Computed properties of BaCaPdO3 (C2/c)

This crystal was derived from Sr2PdO3 (Immm) by replacing Sr by Ba, then replacing 50% of the Ba by Ca in an ordered pattern.

VASP relaxed the cell in r2SCAN, with PBE PAW potentials (O, Ca_sv, Pd, Ba_sv_GW), a 520 eV cutoff, Gaussian smearing of 0.1 eV. That geometry also served for the hybrid HSE06 (VASP). A copy was also relaxed with PBEsol (VASP).

Computing times, on virtual CPUs of a shared Intel Xeon server
Method | k-points | One run
r2SCAN (VASP) | 6×6×6 | 3 min on 6 CPUs
PBEsol (VASP) | 6×6×6 | 5.1 min on 2 CPUs
revTPSS (VASP) | 6×6×6 | 7.4 min on 4 CPUs
HSE06 (VASP) | 4×3×4 | 18 min on 16 CPUs
One run is the wall time to compute the 12-atom cell from scratch, at fixed geometry with those k-points, plus any analysis of its bands, orbitals and charges, which differs between methods.

A machine-learned potential finds that this structure, once disturbed, distorts and gains at least 45 meV per atom.

data_BaCaPdO3
_symmetry_space_group_name_H-M 'C2/c'
_symmetry_Int_Tables_number 15
_cell_length_a 5.392
_cell_length_b 12.815
_cell_length_c 5.426
_cell_angle_alpha 90
_cell_angle_beta 96.71
_cell_angle_gamma 90
loop_
_atom_site_label
_atom_site_fract_x
_atom_site_fract_y
_atom_site_fract_z
O1 0 0.1007 0.75
O2 0 0.5791 0.25
O3 0.25 0.75 0
Ba1 0 0.0992 0.25
Ca1 0 0.3955 0.25
Pd1 0 0.7435 0.25

Ba has 7 O at 2.56 to 2.71 Å; Ca has 7 O at 2.35 to 2.73 Å; Pd has 4 O at 2.00 to 2.11 Å.

Property | r2SCAN | HSE06 | PBEsol
Band gap (eV) | 0.43 | 1.88 | 0.00
Formation energy (eV/atom) | −2.224 | n/a | −2.084
Volume per atom (Å³) | 15.52 | n/a | 15.12
Harmonic-mean electron mass (m_e) | 0.453 | n/a | n/a

In r2SCAN the valence edge is mainly Pd d and O p; the conduction edge is mainly Pd d.

At 0 K, the machine-learned potential MACE-MPA-0 finds it unstable, with imaginary vibration at the zone centre (down to 197i cm⁻¹).